Computed properties of Ag2HgSiO4 (I-4)

This crystal was built from Ag2CdSiO4 (I-4) by replacing Cd by Hg.

Method
The geometry is from r2SCAN (VASP, 520 eV cutoff) under symmetry constraints. Values from PBEsol (VASP) and the machine-learned potential MACE-MPA-0 follow a separate relaxation.

Computing times, on virtual CPUs of a shared Intel Xeon server
Method | k-points | One run
r2SCAN (VASP) | 9×9×9 | 3.9 min on 2 CPUs
PBEsol (VASP) | 9×9×9 | 2.2 min on 1 CPU
HSE06 (VASP) | 8×8×8 | 49 min on 16 CPUs
MACE-MPA-0 | n/a | under 1 s on 1 CPU
One run is the wall time to compute the 8-atom cell from scratch, at fixed geometry with those k-points, plus any analysis of its bands, orbitals and charges, which differs between methods. HSE06 (VASP) takes its exact exchange from every second k-point along each axis.

A machine-learned potential finds that this structure, once disturbed, distorts and gains at least 13 meV per atom. The density of states is a broadened average over interpolated bands, and can be 20% or more from the value at the Fermi level itself.

Properties
Property | Method and value
Formation energy (eV/atom) | r2SCAN gives −1.236, PBEsol gives −1.104, MACE-MPA-0 gives −1.202
Volume per atom (Å³) | r2SCAN gives 13.60, PBEsol gives 13.32, MACE-MPA-0 gives 14.18
Density of states at E_F (states/eV per atom) | r2SCAN gives 0.05, PBEsol gives 0.09

It has no band gap in r2SCAN, and the states at the Fermi level are mainly O p and Ag d.

Stability
At 0 K, MACE-MPA-0 finds it unstable against strain.

Structure
data_Ag2HgSiO4
_symmetry_space_group_name_H-M 'I-4'
_symmetry_Int_Tables_number 82
_cell_length_a 5.938
_cell_length_b 5.938
_cell_length_c 6.172
_cell_angle_alpha 90
_cell_angle_beta 90
_cell_angle_gamma 90
loop_
_atom_site_label
_atom_site_fract_x
_atom_site_fract_y
_atom_site_fract_z
O1 0.1635 0.3446 0.0951
Si1 0 0.5 0.25
Ag1 0 0 0
Ag2 0.5 0 0.25
Hg1 0 0 0.5